Relaxed structures: Y2CSe

Films of Y2CSe with (11-20) faces were cut to different thicknesses. Each has the bulk's composition, and bare surfaces. Indices refer to the conventional cell of the ordered crystal (R-3m). The in-plane lattice was held at the bulk's, and all atoms relaxed.

The (11-20) surface of Y2CSe (R-3m), 3.7 Å film, relaxed in PBEsol (GPAW):
8
Lattice="6.8316 0 0 -2.0241 6.1145 0 0 0 14.8594" pbc="T T F"
Se -1.012 3.057 6.159
Y 1.484 1.319 6.711
Y 3.323 4.795 6.711
C 3.416 0 7.143
C 2.404 3.057 7.716
Y 4.335 1.738 8.148
Y 0.472 4.377 8.148
Se 0 0 8.7

The (11-20) surface of Y2CSe (R-3m), 5.6 Å film, relaxed in PBEsol (GPAW):
12
Lattice="6.8316 0 0 -2.0241 6.1145 0 0 0 16.7188" pbc="T T F"
Se -1.012 3.057 6.2
Y 1.635 1.459 6.607
Y 3.172 4.655 6.607
C 3.416 0 6.841
Se 0 0 8.359
Y 4.433 1.543 8.359
C 2.404 3.057 8.359
Y 0.375 4.572 8.359
C 3.416 0 9.878
Y 1.635 1.459 10.112
Y 3.172 4.655 10.112
Se -1.012 3.057 10.519

The (11-20) surface of Y2CSe (R-3m), 7.4 Å film, relaxed in PBEsol (GPAW):
16
Lattice="6.8316 0 0 -2.0241 6.1145 0 0 0 18.5782" pbc="T T F"
Se -1.012 3.057 6.207
Y 1.599 1.464 6.607
Y 3.208 4.65 6.607
C 3.416 0 6.945
C 2.404 3.057 8.078
Se 0 0 8.294
Y 4.377 1.568 8.263
Y 0.431 4.547 8.263
Y 1.443 1.489 10.315
Se -1.012 3.057 10.284
Y 3.365 4.625 10.315
C 3.416 0 10.5
C 2.404 3.057 11.633
Y 4.221 1.593 11.971
Y 0.587 4.521 11.971
Se 0 0 12.372
